Relaxed structures: Sr2PdZn3Ga4

In Sr2PdZn3Ga4, one Zn atom in 9 (5-fold site) was replaced by In or Sn. All runs used one cell of 30 atoms, in which the atoms and the lattice relaxed.

Sr2PdZn3Ga4 (C222), relaxed in HSE03:
{"group": "C222", "cell": {"a": 6.312, "b": 6.313, "c": 10.476}, "sites": [["Ga", "2c", 0, 0.5, 0.5], ["Ga", "2d", 0, 0, 0.5], ["Ga", "4k", 0.25, 0.25, 0.1173], ["Pd", "2a", 0, 0, 0], ["Sr", "4k", 0.25, 0.25, 0.7533], ["Zn", "2b", 0, 0.5, 0], ["Zn", "4k", 0.25, 0.25, 0.365]]}

In substituting for Zn (5-fold site) in Sr2PdZn3Ga4 (C222), 1 in 9, relaxed in PBEsol:
30
Lattice="4.3881 -4.3892 0 -8.7811 -4.3941 0 0 0 -10.4332" pbc="T T T"
Zn -2.112 -6.558 -10.415
Pd -0.002 -4.391 -10.422
Pd -4.364 -4.315 -10.414
Zn -2.196 -2.196 -10.425
Zn 2.109 -2.224 -10.415
Pd -0.027 -0.077 -10.414
Ga -6.586 -4.393 -9.208
Ga -2.183 -4.385 -9.15
Ga 2.18 -4.397 -9.15
Sr -4.392 -6.588 -7.853
Sr 0.012 -6.572 -7.882
Sr -0.015 -2.209 -7.882
Zn -6.586 -4.393 -6.678
Zn -2.192 -4.385 -6.615
Zn 2.188 -4.397 -6.615
Ga -2.051 -6.603 -5.294
Ga -4.407 -4.244 -5.286
Ga 2.047 -2.178 -5.294
Ga 0.015 -0.149 -5.286
Ga -0.002 -4.391 -5.217
Ga -2.196 -2.196 -5.217
In -4.392 -6.588 -3.83
Zn 0.033 -6.548 -3.786
Zn -0.036 -2.234 -3.786
Sr -2.186 -4.38 -2.558
Sr 2.183 -4.402 -2.558
Sr -6.586 -4.393 -2.512
Ga 0.026 -6.551 -1.285
Ga -0.03 -2.23 -1.285
Ga -4.392 -6.588 -1.065

In substituting for Zn (5-fold site) in Sr2PdZn3Ga4 (C222), 1 in 9, relaxed in r2SCAN:
30
Lattice="4.4246 -4.4257 0 -8.8699 -4.4463 0 0 0 -10.489" pbc="T T T"
Zn -2.163 -6.634 -10.473
Pd -4.422 -4.381 -10.471
Pd -0.007 -4.433 -10.477
Zn -2.219 -2.22 -10.482
Zn 2.149 -2.231 -10.473
Pd -0.017 -0.058 -10.471
Ga -6.654 -4.443 -9.256
Ga -2.216 -4.433 -9.221
Ga 2.202 -4.432 -9.221
Sr -4.442 -6.656 -7.876
Sr 0.004 -6.633 -7.931
Sr -0.018 -2.232 -7.931
Zn -6.654 -4.443 -6.697
Zn -2.216 -4.428 -6.646
Zn 2.202 -4.437 -6.646
Ga -2.056 -6.666 -5.319
Ga -4.451 -4.267 -5.31
Ga 2.042 -2.199 -5.319
Ga 0.012 -0.172 -5.31
Ga -0.007 -4.433 -5.242
Ga -2.219 -2.22 -5.242
In -4.442 -6.656 -3.889
Zn 0.032 -6.603 -3.798
Zn -0.046 -2.262 -3.798
Sr -2.213 -4.424 -2.571
Sr 2.2 -4.441 -2.571
Sr -6.654 -4.443 -2.542
Ga 0.01 -6.623 -1.265
Ga -0.024 -2.242 -1.265
Ga -4.442 -6.656 -1.091

In substituting for Zn (5-fold site) in Sr2PdZn3Ga4 (C222), 1 in 9, relaxed in HSE06:
30
Lattice="4.4661 -4.4658 0 -8.9765 -4.5101 0 0 0 -10.5356" pbc="T T T"
Zn -2.176 -6.675 -10.524
Pd -0.015 -4.481 -10.517
Pd -4.445 -4.413 -10.521
Zn 2.146 -2.286 -10.524
Zn -2.248 -2.248 -10.529
Pd -0.051 -0.083 -10.521
Ga -6.736 -4.503 -9.382
Ga -2.23 -4.472 -9.267
Ga 2.2 -4.489 -9.267
Sr -0.01 -6.711 -7.957
Sr -0.019 -2.25 -7.957
Sr -4.503 -6.736 -7.943
Zn -6.736 -4.503 -6.782
Zn -2.254 -4.486 -6.678
Zn 2.224 -4.475 -6.678
Ga -2.122 -6.762 -5.339
Ga -0.015 -4.481 -5.264
Ga -4.528 -4.352 -5.329
Ga -2.248 -2.248 -5.264
Ga 2.092 -2.199 -5.339
Ga 0.033 -0.144 -5.329
In -4.503 -6.736 -3.856
Zn 0.012 -6.681 -3.81
Zn -0.042 -2.28 -3.81
Sr -2.247 -4.473 -2.587
Sr 2.218 -4.489 -2.587
Sr -6.736 -4.503 -2.525
Ga 0.008 -6.677 -1.258
Ga -0.037 -2.284 -1.258
Ga -4.503 -6.736 -1.037

In substituting for Zn (5-fold site) in Sr2PdZn3Ga4 (C222), 1 in 9, relaxed in HSE03:
30
Lattice="4.472 -4.4717 0 -8.9802 -4.5079 0 0 0 -10.5537" pbc="T T T"
Zn -2.178 -6.685 -10.542
Pd -0.012 -4.484 -10.536
Pd -4.452 -4.418 -10.539
Zn 2.154 -2.283 -10.542
Zn -2.248 -2.248 -10.547
Pd -0.044 -0.077 -10.539
Ga -6.738 -4.502 -9.386
Ga -2.232 -4.476 -9.284
Ga 2.208 -4.492 -9.284
Sr -4.502 -6.738 -7.955
Sr -0.006 -6.715 -7.975
Sr -0.018 -2.253 -7.975
Zn -6.738 -4.502 -6.788
Zn -2.252 -4.487 -6.692
Zn 2.228 -4.481 -6.692
Ga -2.117 -6.762 -5.349
Ga -0.012 -4.484 -5.274
Ga -4.526 -4.35 -5.339
Ga -2.248 -2.248 -5.273
Ga 2.093 -2.206 -5.349
Ga 0.029 -0.146 -5.339
In -4.502 -6.738 -3.868
Zn 0.016 -6.686 -3.815
Zn -0.041 -2.281 -3.815
Sr -2.245 -4.475 -2.586
Sr 2.221 -4.492 -2.586
Sr -6.738 -4.502 -2.53
Ga 0.01 -6.686 -1.26
Ga -0.035 -2.282 -1.26
Ga -4.502 -6.738 -1.049

Sn substituting for Zn (5-fold site) in Sr2PdZn3Ga4 (C222), 1 in 9, relaxed in PBEsol:
30
Lattice="4.3761 -4.3784 0 -8.7626 -4.3886 0 0 0 -10.4919" pbc="T T T"
Zn -2.087 -6.545 -10.471
Pd -0.003 -4.382 -10.485
Pd -4.355 -4.288 -10.467
Zn -2.191 -2.193 -10.49
Zn 2.08 -2.219 -10.471
Pd -0.028 -0.097 -10.467
Ga -6.573 -4.387 -9.247
Ga -2.176 -4.376 -9.198
Ga 2.17 -4.388 -9.198
Sr -4.385 -6.576 -7.903
Sr 0.009 -6.557 -7.932
Sr -0.016 -2.206 -7.932
Zn -6.573 -4.387 -6.716
Zn -2.176 -4.362 -6.668
Zn 2.169 -4.402 -6.668
Ga -2.051 -6.579 -5.342
Ga -4.388 -4.238 -5.331
Ga 2.045 -2.184 -5.342
Ga 0.005 -0.148 -5.331
Ga -0.003 -4.382 -5.242
Ga -2.191 -2.193 -5.241
Sn -4.385 -6.576 -3.823
Zn 0.027 -6.536 -3.807
Zn -0.034 -2.227 -3.807
Sr -2.183 -4.373 -2.562
Sr 2.176 -4.391 -2.562
Sr -6.573 -4.387 -2.511
Ga 0.028 -6.532 -1.31
Ga -0.035 -2.231 -1.31
Ga -4.385 -6.576 -1.023

Sn substituting for Zn (5-fold site) in Sr2PdZn3Ga4 (C222), 1 in 9, relaxed in r2SCAN:
30
Lattice="4.4144 -4.4169 0 -8.8461 -4.4342 0 0 0 -10.5486" pbc="T T T"
Zn -2.133 -6.615 -10.528
Pd -0.006 -4.423 -10.539
Pd -4.405 -4.35 -10.525
Zn 2.122 -2.23 -10.528
Pd -0.021 -0.079 -10.525
Ga -6.636 -4.431 -9.299
Ga -2.203 -4.42 -9.265
Ga 2.191 -4.425 -9.265
Sr 0.005 -6.619 -7.98
Sr -0.017 -2.227 -7.98
Sr -4.429 -6.64 -7.929
Zn -6.636 -4.431 -6.739
Zn -2.197 -4.402 -6.698
Zn 2.185 -4.443 -6.698
Ga -2.057 -6.64 -5.369
Ga -4.429 -4.262 -5.357
Ga 2.045 -2.205 -5.369
Ga 0.003 -0.166 -5.357
Ga -0.006 -4.423 -5.267
Ga -2.213 -2.214 -5.267
Sn -4.429 -6.64 -3.88
Zn 0.03 -6.592 -3.822
Zn -0.041 -2.254 -3.822
Sr -2.206 -4.415 -2.575
Sr 2.194 -4.431 -2.575
Sr -6.636 -4.431 -2.536
Ga 0.015 -6.602 -1.29
Ga -0.027 -2.243 -1.29
Ga -4.429 -6.64 -1.052
Zn -2.213 -2.214 0

Sn substituting for Zn (5-fold site) in Sr2PdZn3Ga4 (C222), 1 in 9, relaxed in HSE06:
30
Lattice="4.4518 -4.4539 0 -8.9359 -4.4862 0 0 0 -10.6167" pbc="T T T"
Zn -2.152 -6.658 -10.601
Pd -0.011 -4.465 -10.602
Pd -4.429 -4.385 -10.596
Zn 2.131 -2.271 -10.601
Pd -0.045 -0.091 -10.596
Ga -6.705 -4.481 -9.419
Ga -2.216 -4.457 -9.333
Ga 2.195 -4.472 -9.333
Sr -4.479 -6.708 -8.001
Sr -0.006 -6.685 -8.031
Sr -0.015 -2.244 -8.031
Zn -6.705 -4.481 -6.821
Zn 2.203 -4.482 -6.752
Zn -2.225 -4.448 -6.752
Ga -2.108 -6.715 -5.399
Ga -4.486 -4.33 -5.385
Ga 2.087 -2.215 -5.399
Ga 0.012 -0.145 -5.385
Ga -0.011 -4.465 -5.299
Ga -2.237 -2.238 -5.298
Sn -4.479 -6.708 -3.874
Zn 0.014 -6.661 -3.835
Zn -0.036 -2.268 -3.835
Sr -2.234 -4.459 -2.589
Sr 2.213 -4.47 -2.589
Sr -6.705 -4.481 -2.533
Ga 0.012 -6.654 -1.283
Ga -0.034 -2.275 -1.283
Ga -4.479 -6.708 -1.029
Zn -2.237 -2.238 0

Sn substituting for Zn (5-fold site) in Sr2PdZn3Ga4 (C222), 1 in 9, relaxed in HSE03:
30
Lattice="4.4581 -4.4603 0 -8.9424 -4.4864 0 0 0 -10.6311" pbc="T T T"
Zn -2.155 -6.674 -10.615
Pd -0.009 -4.469 -10.618
Pd -4.441 -4.392 -10.61
Zn 2.137 -2.264 -10.615
Pd -0.034 -0.086 -10.61
Ga -6.709 -4.482 -9.415
Ga -2.222 -4.463 -9.351
Ga 2.205 -4.475 -9.351
Sr -4.48 -6.712 -8.011
Sr -0.002 -6.691 -8.047
Sr -0.015 -2.247 -8.047
Zn -6.709 -4.482 -6.822
Zn -2.225 -4.45 -6.766
Zn 2.207 -4.488 -6.766
Ga -2.106 -6.717 -5.406
Ga -4.484 -4.331 -5.392
Ga 2.088 -2.221 -5.406
Ga 0.009 -0.147 -5.392
Ga -0.009 -4.469 -5.307
Ga -2.238 -2.239 -5.306
Sn -4.48 -6.712 -3.881
Zn 0.018 -6.667 -3.839
Zn -0.036 -2.271 -3.839
Sr -2.234 -4.464 -2.587
Sr 2.217 -4.474 -2.587
Sr -6.709 -4.482 -2.54
Ga 0.015 -6.665 -1.283
Ga -0.032 -2.273 -1.283
Ga -4.48 -6.712 -1.038
Zn -2.238 -2.239 0.001
